Magnetic moments of Co2GaAlO5 (P63/mmc)

The starting structure is that of Zn2InGaO5 (P63/mmc), with Zn replaced by Co, and In replaced by Al.

Method
VASP relaxed the atoms and the lattice in PBE+U, with PBE PAW potentials (O, Al, Co, Ga_d), a 520 eV cutoff, Gaussian smearing of 0.05 eV, U = 3.32 eV on Co d and 8×8×1 k-points along the computed cell's own vectors. r2SCAN was run once at that geometry, with no U, from the same starting spins. The spins are collinear and spin–orbit coupling is left out, so no moment has an orbital part. An atom's moment is the part within a sphere round it, so the atoms' moments needn't add up to the cell's. In a test, such moments on V to Ni lay typically 0.2 to 0.4 μB from measured ordered moments. In a test, a search of spin orders like the one below ended with antiparallel spins for three in four known antiferromagnets, and with parallel ones for seven in eight ferromagnets.

Computing times, on virtual CPUs of a shared Intel Xeon server
Method | k-points | Work | Runs | Total CPU time
PBE+U (VASP) | 8×8×1 | 1 cell of 18 atoms, relaxed | 6 | 33 min
r2SCAN (VASP) | 8×8×1 | 1 cell of 18 atoms, fixed geometry | 1 | 15 min
A total includes any relaxation, mostly from another method's geometry, and further runs for band edges, spin states, other properties or references, whose cells and meshes can differ.

The PBE+U formation energy is against the pure elements, each relaxed by the same method but with no U on Co. It includes the fitted corrections of Wang et al. (2021) that the Materials Project uses: −0.687 eV for each O and −1.638 eV for each Co. In a test on known compounds, such values lay typically 0.05 eV per atom from measured enthalpies, and over 0.18 in one case of ten. It doesn't show whether the crystal is stable against other compounds.

Results
Net spin moment of the 18-atom cell: PBE+U gives 0.00 μB, r2SCAN gives 0.00 μB
Formation energy: PBE+U gives −2.044 eV/atom
Volume: PBE+U gives 11.02 Å³ per atom

In PBE+U the state given has antiparallel spins that cancel, and a gap at the computed k-points. Its spins started with sizes of 4 μB on Co. The crystal was first relaxed from a start with parallel spins, and two other patterns of signs were then tried at that geometry. The lower lay 2 meV per atom of Co below the first state, so it was relaxed in its turn and is the one given. The first had parallel spins, with a net moment of 12.00 μB for this cell. So small a difference leaves the true order open. The relaxation kept the symmetry of the atoms and their starting spins. Any distortions of under 0.02 Å were then averaged out.

Structure
The crystal is hexagonal (P63/mmc). Its 18-atom cell in fractional coordinates:
a, b, c = 3.187, 3.187, 22.565 Å; α, β, γ = 90°, 90°, 120°
O 0.3333 0.6667 0.5403
O 0 0 0.6602
O 0.3333 0.6667 0.75
O 0 0 0.8398
O 0.3333 0.6667 0.9597
O 0.6667 0.3333 0.0403
O 0 0 0.1602
O 0.6667 0.3333 0.25
O 0 0 0.3398
O 0.6667 0.3333 0.4597
Al 0 0 0.5
Al 0 0 0
Co 0.3333 0.6667 0.6289
Co 0.3333 0.6667 0.8711
Co 0.6667 0.3333 0.1289
Co 0.6667 0.3333 0.3711
Ga 0 0 0.75
Ga 0 0 0.25

Spin moments in μB, in the same order of atoms:
PBE+U: 0.03 0.14 0.00 −0.14 −0.03 0.03 0.14 0.00 −0.14 −0.03 0.00 0.00 2.69 −2.69 2.69 −2.69 0.00 0.00
r2SCAN: 0.04 0.19 0.00 −0.19 −0.04 0.04 0.19 0.00 −0.19 −0.04 0.00 0.00 2.62 −2.62 2.62 −2.62 0.00 0.00